Relaxed structures: ScSi2

In ScSi2, a fraction x of the Si atoms was replaced by Ga. Every composition used one cell of 12 atoms with 8 of these sites, and the atoms and the lattice relaxed.

ScSi2 (P21/m), relaxed in r2SCAN (our DFT code):
{"group": "P2_1/m", "cell": {"a": 3.732, "b": 3.665, "c": 7.623, "beta": 104.15}, "sites": [["Sc", "2e", 0.1035, 0.75, 0.2067], ["Si", "2e", 0.2507, 0.25, 0.5016], ["Si", "2e", 0.4492, 0.75, 0.8994]]}

ScSi2 (P21/m), relaxed in PBEsol (our DFT code):
{"group": "P2_1/m", "cell": {"a": 3.732, "b": 3.645, "c": 7.392, "beta": 104.59}, "sites": [["Sc", "2e", 0.1011, 0.25, 0.2028], ["Si", "2e", 0.2499, 0.75, 0.5012], ["Si", "2e", 0.4462, 0.25, 0.8912]]}

ScSi2 (P21/m), relaxed in AM05 (VASP):
{"group": "P2_1/m", "cell": {"a": 3.731, "b": 3.641, "c": 7.35, "beta": 104.67}, "sites": [["Sc", "2e", 0.1008, 0.25, 0.2021], ["Si", "2e", 0.2496, 0.75, 0.5011], ["Si", "2e", 0.4454, 0.25, 0.8899]]}

ScSi2 (P21/m), relaxed in r2SCAN+D3(BJ) (our DFT code):
{"group": "P2_1/m", "cell": {"a": 3.717, "b": 3.645, "c": 7.53, "beta": 104.29}, "sites": [["Sc", "2e", 0.1026, 0.25, 0.2056], ["Si", "2e", 0.2512, 0.75, 0.5016], ["Si", "2e", 0.449, 0.25, 0.8975]]}

ScSi2 (P21/m), relaxed in HISS (our DFT code):
{"group": "P2_1/m", "cell": {"a": 3.723, "b": 3.641, "c": 7.56, "beta": 104.21}, "sites": [["Sc", "2e", 0.1031, 0.75, 0.2058], ["Si", "2e", 0.2514, 0.25, 0.5023], ["Si", "2e", 0.448, 0.75, 0.8983]]}

ScSi2 (P21/m), relaxed in HSE06 (our DFT code):
{"group": "P2_1/m", "cell": {"a": 3.738, "b": 3.656, "c": 7.548, "beta": 104.31}, "sites": [["Sc", "2e", 0.1029, 0.75, 0.2053], ["Si", "2e", 0.2512, 0.25, 0.5019], ["Si", "2e", 0.4473, 0.75, 0.8964]]}

ScSi2 (P21/m), relaxed in LDA (CP2K):
{"group": "P2_1/m", "cell": {"a": 3.697, "b": 3.62, "c": 7.365, "beta": 104.52}, "sites": [["Sc", "2e", 0.1015, 0.25, 0.2034], ["Si", "2e", 0.2499, 0.75, 0.5012], ["Si", "2e", 0.4468, 0.25, 0.8928]]}

Sc4Ga3Si5 (Cm), relaxed in PBEsol (our DFT code):
{"group": "Cm", "cell": {"a": 7.739, "b": 7.509, "c": 7.171, "beta": 105.64}, "sites": [["Ga", "2a", 0.3382, 0, 0.8708], ["Ga", "2a", 0.3468, 0.5, 0.8708], ["Ga", "2a", 0.4991, 0.5, 0.4972], ["Sc", "2a", 0.1675, 0.5, 0.1955], ["Sc", "2a", 0.1799, 0, 0.1961], ["Sc", "4b", 0.077, 0.2565, 0.8081], ["Si", "2a", 0.0013, 0.5, 0.5024], ["Si", "4b", 0.2528, 0.2496, 0.5092], ["Si", "4b", 0.4038, 0.2546, 0.1164]]}

Sc4Ga3Si5 (Cm), relaxed in r2SCAN+D3(BJ) (our DFT code):
{"group": "Cm", "cell": {"a": 7.727, "b": 7.522, "c": 7.242, "beta": 105.32}, "sites": [["Ga", "2a", 0.3388, 0, 0.8741], ["Ga", "2a", 0.3484, 0.5, 0.8741], ["Ga", "2a", 0.4987, 0.5, 0.4998], ["Sc", "2a", 0.1679, 0.5, 0.1978], ["Sc", "2a", 0.1802, 0, 0.1977], ["Sc", "4b", 0.0769, 0.2572, 0.8065], ["Si", "2a", 0.4978, 0, 0.5039], ["Si", "4b", 0.2549, 0.2481, 0.51], ["Si", "4b", 0.4022, 0.2545, 0.1098]]}

Sc4Ga5Si3 (Cm), relaxed in PBEsol (our DFT code):
{"group": "Cm", "cell": {"a": 7.943, "b": 7.59, "c": 7.113, "beta": 106.14}, "sites": [["Ga", "2a", 0.3412, 0.5, 0.8661], ["Ga", "4b", 0.2528, 0.2512, 0.5096], ["Ga", "4b", 0.4082, 0.2493, 0.1337], ["Sc", "2a", 0.1713, 0.5, 0.1846], ["Sc", "2a", 0.172, 0, 0.189], ["Sc", "4b", 0.0779, 0.2491, 0.8106], ["Si", "2a", 0.3461, 0, 0.8835], ["Si", "2a", 0.4942, 0.5, 0.4852], ["Si", "2a", 0.4975, 0, 0.4838]]}

Sc4Ga5Si3 (Cm), relaxed in AM05 (VASP):
{"group": "Cm", "cell": {"a": 7.954, "b": 7.576, "c": 7.089, "beta": 106.21}, "sites": [["Ga", "2a", 0.3409, 0.5, 0.8645], ["Ga", "4b", 0.2526, 0.2509, 0.5095], ["Ga", "4b", 0.4087, 0.249, 0.1357], ["Sc", "2a", 0.1713, 0.5, 0.184], ["Sc", "2a", 0.1716, 0, 0.1883], ["Sc", "4b", 0.078, 0.2492, 0.8109], ["Si", "2a", 0.3458, 0, 0.8822], ["Si", "2a", 0.4944, 0.5, 0.4852], ["Si", "2a", 0.4974, 0, 0.4837]]}

Sc4Ga5Si3 (Cm), relaxed in r2SCAN+D3(BJ) (our DFT code):
{"group": "Cm", "cell": {"a": 7.929, "b": 7.615, "c": 7.163, "beta": 105.97}, "sites": [["Ga", "2a", 0.3426, 0.5, 0.871], ["Ga", "4b", 0.2526, 0.253, 0.5086], ["Ga", "4b", 0.4074, 0.2491, 0.1303], ["Sc", "2a", 0.1718, 0.5, 0.1851], ["Sc", "2a", 0.172, 0, 0.1904], ["Sc", "4b", 0.0776, 0.2492, 0.8094], ["Si", "2a", 0.3474, 0, 0.8892], ["Si", "2a", 0.4937, 0.5, 0.4844], ["Si", "2a", 0.4974, 0, 0.4832]]}

Sc4Ga5Si3 (Cm), relaxed in HISS (our DFT code):
{"group": "Cm", "cell": {"a": 7.995, "b": 7.648, "c": 7.177, "beta": 106.17}, "sites": [["Ga", "2a", 0.3424, 0.5, 0.8715], ["Ga", "4b", 0.2528, 0.2537, 0.5103], ["Ga", "4b", 0.4079, 0.2492, 0.1314], ["Sc", "2a", 0.171, 0.5, 0.1832], ["Sc", "2a", 0.1721, 0, 0.1888], ["Sc", "4b", 0.078, 0.2488, 0.8107], ["Si", "2a", 0.3478, 0, 0.8901], ["Si", "2a", 0.4927, 0.5, 0.4816], ["Si", "2a", 0.4966, 0, 0.4801]]}

Sc4Ga5Si3 (Cm), relaxed in HSE06 (our DFT code):
{"group": "Cm", "cell": {"a": 8.02, "b": 7.678, "c": 7.192, "beta": 106.18}, "sites": [["Ga", "2a", 0.3418, 0.5, 0.8692], ["Ga", "4b", 0.2528, 0.2529, 0.5102], ["Ga", "4b", 0.4081, 0.2493, 0.1325], ["Sc", "2a", 0.171, 0.5, 0.1832], ["Sc", "2a", 0.1721, 0, 0.1889], ["Sc", "4b", 0.078, 0.2487, 0.8108], ["Si", "2a", 0.3475, 0, 0.8889], ["Si", "2a", 0.493, 0.5, 0.4823], ["Si", "2a", 0.4967, 0, 0.4804]]}

Sc4Ga5Si3 (Cm), relaxed in LDA (CP2K):
{"group": "Cm", "cell": {"a": 7.843, "b": 7.524, "c": 7.073, "beta": 106.01}, "sites": [["Ga", "2a", 0.3419, 0.5, 0.8688], ["Ga", "4b", 0.2529, 0.2516, 0.5101], ["Ga", "4b", 0.4075, 0.2491, 0.1309], ["Sc", "2a", 0.1717, 0.5, 0.1854], ["Sc", "2a", 0.172, 0, 0.1899], ["Sc", "4b", 0.0777, 0.2492, 0.8103], ["Si", "2a", 0.3462, 0, 0.884], ["Si", "2a", 0.4944, 0.5, 0.4852], ["Si", "2a", 0.4975, 0, 0.4842]]}

Sc4Ga7Si (Cm), relaxed in PBEsol (our DFT code):
{"group": "Cm", "cell": {"a": 8.22, "b": 7.501, "c": 7.149, "beta": 106.77}, "sites": [["Ga", "2a", 0.0074, 0, 0.5302], ["Ga", "2a", 0.1581, 0, 0.1399], ["Ga", "2a", 0.1602, 0.5, 0.1343], ["Ga", "4b", 0.0911, 0.2406, 0.8624], ["Ga", "4b", 0.245, 0.2501, 0.4793], ["Sc", "2a", 0.3206, 0.5, 0.8151], ["Sc", "2a", 0.3375, 0, 0.8146], ["Sc", "4b", 0.4212, 0.2472, 0.185], ["Si", "2a", 0.0017, 0.5, 0.5126]]}

Sc4Ga7Si (Cm), relaxed in r2SCAN+D3(BJ) (our DFT code):
{"group": "Cm", "cell": {"a": 8.205, "b": 7.514, "c": 7.193, "beta": 106.65}, "sites": [["Ga", "2a", 0.0079, 0, 0.5322], ["Ga", "2a", 0.1579, 0, 0.1372], ["Ga", "2a", 0.1595, 0.5, 0.131], ["Ga", "4b", 0.0916, 0.2398, 0.8654], ["Ga", "4b", 0.245, 0.2495, 0.4784], ["Sc", "2a", 0.3195, 0.5, 0.8139], ["Sc", "2a", 0.3378, 0, 0.8142], ["Sc", "4b", 0.4215, 0.2477, 0.1856], ["Si", "2a", 0.0013, 0.5, 0.5126]]}

ScGa2 (P21/m), relaxed in r2SCAN (our DFT code):
{"group": "P2_1/m", "cell": {"a": 4.215, "b": 3.724, "c": 7.311, "beta": 106.73}, "sites": [["Ga", "2e", 0.2662, 0.75, 0.531], ["Ga", "2e", 0.4335, 0.25, 0.8659], ["Sc", "2e", 0.0911, 0.25, 0.1825]]}

ScGa2 (P21/m), relaxed in PBEsol (our DFT code):
{"group": "P2_1/m", "cell": {"a": 4.206, "b": 3.697, "c": 7.193, "beta": 106.97}, "sites": [["Ga", "2e", 0.2645, 0.25, 0.5296], ["Ga", "2e", 0.4306, 0.75, 0.8618], ["Sc", "2e", 0.091, 0.75, 0.182]]}

ScGa2 (P21/m), relaxed in r2SCAN+D3(BJ) (our DFT code):
{"group": "P2_1/m", "cell": {"a": 4.198, "b": 3.707, "c": 7.22, "beta": 106.89}, "sites": [["Ga", "2e", 0.2649, 0.25, 0.5302], ["Ga", "2e", 0.4316, 0.75, 0.8638], ["Sc", "2e", 0.0912, 0.75, 0.1824]]}

ScGa2 (P21/m), relaxed in HISS (our DFT code):
{"group": "P2_1/m", "cell": {"a": 4.232, "b": 3.712, "c": 7.318, "beta": 106.8}, "sites": [["Ga", "2e", 0.2657, 0.25, 0.533], ["Ga", "2e", 0.4314, 0.75, 0.8644], ["Sc", "2e", 0.0904, 0.75, 0.1804]]}

ScGa2 (P21/m), relaxed in HSE06 (our DFT code):
{"group": "P2_1/m", "cell": {"a": 4.25, "b": 3.729, "c": 7.326, "beta": 106.85}, "sites": [["Ga", "2e", 0.2654, 0.25, 0.5319], ["Ga", "2e", 0.431, 0.75, 0.8634], ["Sc", "2e", 0.0905, 0.75, 0.1807]]}
